Relaxed structures: NbVW2

The amount of Fe in NbVW2 was varied, by putting it in place of one W atom (next to 4 V and 4 W) in cells of 32, 16 and 8 atoms. In each cell the atoms and the lattice relaxed.

NbVW2 (F-43m), relaxed in optB88-vdW (Quantum ESPRESSO):
{"group": "F-43m", "cell": {"a": 6.322}, "sites": [["Nb", "4a", 0, 0, 0], ["V", "4c", 0.25, 0.25, 0.25], ["W", "4b", 0, 0, 0.5], ["W", "4d", 0.25, 0.25, 0.75]]}

NbVW2 (F-43m), relaxed in r2SCAN+rVV10 (our DFT code):
{"group": "F-43m", "cell": {"a": 6.292}, "sites": [["Nb", "4a", 0, 0, 0], ["V", "4c", 0.25, 0.25, 0.25], ["W", "4b", 0, 0, 0.5], ["W", "4d", 0.25, 0.25, 0.75]]}

NbVW2 (F-43m), relaxed in SCAN+rVV10 (VASP):
{"group": "F-43m", "cell": {"a": 6.272}, "sites": [["Nb", "4a", 0, 0, 0], ["V", "4c", 0.25, 0.25, 0.25], ["W", "4b", 0, 0, 0.5], ["W", "4d", 0.25, 0.25, 0.75]]}

NbVW2 (F-43m), relaxed in HSE12 (our DFT code):
{"group": "F-43m", "cell": {"a": 6.284}, "sites": [["Nb", "4a", 0, 0, 0], ["V", "4c", 0.25, 0.25, 0.25], ["W", "4b", 0, 0, 0.5], ["W", "4d", 0.25, 0.25, 0.75]]}

Fe substituting for W (next to 4 V and 4 W) in NbVW2 (F-43m), 6.25% Fe, relaxed in r2SCAN (our DFT code):
{"group": "F-43m", "cell": {"a": 12.572}, "sites": [["Fe", "4d", 0.25, 0.25, 0.75], ["Nb", "4a", 0, 0, 0], ["Nb", "4b", 0, 0, 0.5], ["Nb", "24g", 0.0013, 0.25, 0.75], ["V", "16e", 0.1245, 0.1245, 0.1245], ["V", "16e", 0.1269, 0.1269, 0.6269], ["W", "4c", 0.25, 0.25, 0.25], ["W", "16e", 0.1248, 0.1248, 0.3752], ["W", "16e", 0.1261, 0.1261, 0.8739], ["W", "24f", 0, 0, 0.2497]]}

Fe substituting for W (next to 4 V and 4 W) in NbVW2 (F-43m), 6.25% Fe, relaxed in PBEsol (VASP):
{"group": "F-43m", "cell": {"a": 12.499}, "sites": [["Fe", "4d", 0.25, 0.25, 0.75], ["Nb", "4a", 0, 0, 0], ["Nb", "4b", 0, 0, 0.5], ["Nb", "24g", 0.0014, 0.25, 0.75], ["V", "16e", 0.1245, 0.1245, 0.1245], ["V", "16e", 0.1268, 0.1268, 0.6268], ["W", "4c", 0.25, 0.25, 0.25], ["W", "16e", 0.1248, 0.1248, 0.3752], ["W", "16e", 0.1261, 0.1261, 0.8739], ["W", "24f", 0, 0, 0.2497]]}

Fe substituting for W (next to 4 V and 4 W) in NbVW2 (F-43m), 6.25% Fe, relaxed in r2SCAN+rVV10 (our DFT code):
{"group": "F-43m", "cell": {"a": 12.54}, "sites": [["Fe", "4d", 0.25, 0.25, 0.75], ["Nb", "4a", 0, 0, 0], ["Nb", "4b", 0, 0, 0.5], ["Nb", "24g", 0.0014, 0.25, 0.75], ["V", "16e", 0.1245, 0.1245, 0.1245], ["V", "16e", 0.127, 0.127, 0.627], ["W", "4c", 0.25, 0.25, 0.25], ["W", "16e", 0.1248, 0.1248, 0.3752], ["W", "16e", 0.1262, 0.1262, 0.8738], ["W", "24f", 0, 0, 0.2497]]}

Fe substituting for W (next to 4 V and 4 W) in NbVW2 (F-43m), 6.25% Fe, relaxed in SCAN+rVV10 (VASP):
{"group": "F-43m", "cell": {"a": 12.499}, "sites": [["Fe", "4d", 0.25, 0.25, 0.75], ["Nb", "4a", 0, 0, 0], ["Nb", "4b", 0, 0, 0.5], ["Nb", "24g", 0.0016, 0.25, 0.75], ["V", "16e", 0.1242, 0.1242, 0.1242], ["V", "16e", 0.1265, 0.1265, 0.6265], ["W", "4c", 0.25, 0.25, 0.25], ["W", "16e", 0.1248, 0.1248, 0.3752], ["W", "16e", 0.1261, 0.1261, 0.8739], ["W", "24f", 0, 0, 0.2497]]}

Fe substituting for W (next to 4 V and 4 W) in NbVW2 (F-43m), 6.25% Fe, relaxed in HSE06 (our DFT code):
{"group": "F-43m", "cell": {"a": 12.533}, "sites": [["Fe", "4d", 0.25, 0.25, 0.75], ["Nb", "4a", 0, 0, 0], ["Nb", "4b", 0, 0, 0.5], ["Nb", "24g", 0.0008, 0.25, 0.75], ["V", "16e", 0.1244, 0.1244, 0.1244], ["V", "16e", 0.1275, 0.1275, 0.6275], ["W", "4c", 0.25, 0.25, 0.25], ["W", "16e", 0.1246, 0.1246, 0.3754], ["W", "16e", 0.1266, 0.1266, 0.8734], ["W", "24f", 0, 0, 0.2498]]}

Fe substituting for W (next to 4 V and 4 W) in NbVW2 (F-43m), 6.25% Fe, relaxed in HSE12 (our DFT code):
{"group": "F-43m", "cell": {"a": 12.524}, "sites": [["Fe", "4d", 0.25, 0.25, 0.75], ["Nb", "4a", 0, 0, 0], ["Nb", "4b", 0, 0, 0.5], ["Nb", "24g", 0.0005, 0.25, 0.75], ["V", "16e", 0.1243, 0.1243, 0.1243], ["V", "16e", 0.1277, 0.1277, 0.6277], ["W", "4c", 0.25, 0.25, 0.25], ["W", "16e", 0.1245, 0.1245, 0.3755], ["W", "16e", 0.1267, 0.1267, 0.8733], ["W", "24f", 0, 0, 0.2499]]}

Fe substituting for W (next to 4 V and 4 W) in NbVW2 (F-43m), 12.5% Fe, relaxed in r2SCAN (our DFT code):
{"group": "P-43m", "cell": {"a": 6.263}, "sites": [["Fe", "1b", 0.5, 0.5, 0.5], ["Nb", "1a", 0, 0, 0], ["Nb", "3c", 0, 0.5, 0.5], ["V", "4e", 0.2528, 0.2528, 0.7472], ["W", "3d", 0, 0, 0.5], ["W", "4e", 0.2518, 0.2518, 0.2518]]}

Fe substituting for W (next to 4 V and 4 W) in NbVW2 (F-43m), 12.5% Fe, relaxed in PBEsol (VASP):
{"group": "P-43m", "cell": {"a": 6.226}, "sites": [["Fe", "1b", 0.5, 0.5, 0.5], ["Nb", "1a", 0, 0, 0], ["Nb", "3c", 0, 0.5, 0.5], ["V", "4e", 0.2525, 0.2525, 0.7475], ["W", "3d", 0, 0, 0.5], ["W", "4e", 0.2518, 0.2518, 0.2518]]}

Fe substituting for W (next to 4 V and 4 W) in NbVW2 (F-43m), 12.5% Fe, relaxed in r2SCAN+rVV10 (our DFT code):
{"group": "P-43m", "cell": {"a": 6.247}, "sites": [["Fe", "1b", 0.5, 0.5, 0.5], ["Nb", "1a", 0, 0, 0], ["Nb", "3c", 0, 0.5, 0.5], ["V", "4e", 0.2528, 0.2528, 0.7472], ["W", "3d", 0, 0, 0.5], ["W", "4e", 0.2519, 0.2519, 0.2519]]}

Fe substituting for W (next to 4 V and 4 W) in NbVW2 (F-43m), 12.5% Fe, relaxed in SCAN+rVV10 (VASP):
{"group": "P-43m", "cell": {"a": 6.231}, "sites": [["Fe", "1b", 0.5, 0.5, 0.5], ["Nb", "1a", 0, 0, 0], ["Nb", "3c", 0, 0.5, 0.5], ["V", "4e", 0.2531, 0.2531, 0.7469], ["W", "3d", 0, 0, 0.5], ["W", "4e", 0.2512, 0.2512, 0.2512]]}

Fe substituting for W (next to 4 V and 4 W) in NbVW2 (F-43m), 12.5% Fe, relaxed in HSE06 (our DFT code):
{"group": "P-43m", "cell": {"a": 6.244}, "sites": [["Fe", "1b", 0.5, 0.5, 0.5], ["Nb", "1a", 0, 0, 0], ["Nb", "3c", 0, 0.5, 0.5], ["V", "4e", 0.2537, 0.2537, 0.7463], ["W", "3d", 0, 0, 0.5], ["W", "4e", 0.2524, 0.2524, 0.2524]]}

Fe substituting for W (next to 4 V and 4 W) in NbVW2 (F-43m), 12.5% Fe, relaxed in HSE12 (our DFT code):
{"group": "P-43m", "cell": {"a": 6.241}, "sites": [["Fe", "1b", 0.5, 0.5, 0.5], ["Nb", "1a", 0, 0, 0], ["Nb", "3c", 0, 0.5, 0.5], ["V", "4e", 0.2543, 0.2543, 0.7457], ["W", "3d", 0, 0, 0.5], ["W", "4e", 0.2525, 0.2525, 0.2525]]}

Fe substituting for W (next to 4 V and 4 W) in NbVW2 (F-43m), 25% Fe, relaxed in r2SCAN (our DFT code):
8
Lattice="3.1066 -3.1066 0 3.1066 3.1066 0 0 0 6.2141" pbc="T T T"
Nb 0 0 0
W 3.107 0 0
V 1.553 -1.553 1.586
W 1.553 1.553 1.578
Fe 0 0 3.107
Nb 3.107 0 3.107
W 1.553 -1.553 4.636
V 1.553 1.553 4.629

Fe substituting for W (next to 4 V and 4 W) in NbVW2 (F-43m), 25% Fe, relaxed in PBEsol (VASP):
8
Lattice="3.0884 -3.0884 0 3.0884 3.0884 0 0 0 6.1782" pbc="T T T"
Nb 0 0 0
W 3.088 0 0
V 1.544 -1.544 1.574
W 1.544 1.544 1.569
Fe 0 0 3.089
Nb 3.088 0 3.089
W 1.544 -1.544 4.609
V 1.544 1.544 4.605

Fe substituting for W (next to 4 V and 4 W) in NbVW2 (F-43m), 25% Fe, relaxed in optB88-vdW (Quantum ESPRESSO):
8
Lattice="3.1149 -3.1149 0 3.1149 3.1149 0 0 0 6.2306" pbc="T T T"
Nb 0 0 0
W 3.115 0 0
V 1.557 -1.557 1.588
W 1.557 1.557 1.581
Fe 0 0 3.115
Nb 3.115 0 3.115
W 1.557 -1.557 4.65
V 1.557 1.557 4.643

Fe substituting for W (next to 4 V and 4 W) in NbVW2 (F-43m), 25% Fe, relaxed in r2SCAN+rVV10 (our DFT code):
8
Lattice="3.0983 -3.0983 0 3.0983 3.0983 0 0 0 6.199" pbc="T T T"
Nb 0 0 0
W 3.098 0 0
V 1.549 -1.549 1.582
W 1.549 1.549 1.575
Fe 0 0 3.1
Nb 3.098 0 3.1
W 1.549 -1.549 4.624
V 1.549 1.549 4.617

Fe substituting for W (next to 4 V and 4 W) in NbVW2 (F-43m), 25% Fe, relaxed in SCAN+rVV10 (VASP):
8
Lattice="3.0867 -3.0867 0 3.0867 3.0867 0 0 0 6.1813" pbc="T T T"
Nb 0 0 0
W 3.087 0 0
V 1.543 -1.543 1.582
W 1.543 1.543 1.565
Fe 0 0 3.091
Nb 3.087 0 3.091
W 1.543 -1.543 4.616
V 1.543 1.543 4.599

Fe substituting for W (next to 4 V and 4 W) in NbVW2 (F-43m), 25% Fe, relaxed in HSE06 (our DFT code):
8
Lattice="3.0975 -3.0975 0 3.0975 3.0975 0 0 0 6.1958" pbc="T T T"
Nb 0 0 0
W 3.097 0 0
V 1.549 -1.549 1.587
W 1.549 1.549 1.58
Fe 0 0 3.098
Nb 3.097 0 3.098
W 1.549 -1.549 4.616
V 1.549 1.549 4.608

Fe substituting for W (next to 4 V and 4 W) in NbVW2 (F-43m), 25% Fe, relaxed in HSE12 (our DFT code):
8
Lattice="3.098 -3.098 0 3.098 3.098 0 0 0 6.1912" pbc="T T T"
Nb 0 0 0
W 3.098 0 0
V 1.549 -1.549 1.589
W 1.549 1.549 1.58
Fe 0 0 3.096
Nb 3.098 0 3.096
W 1.549 -1.549 4.611
V 1.549 1.549 4.602
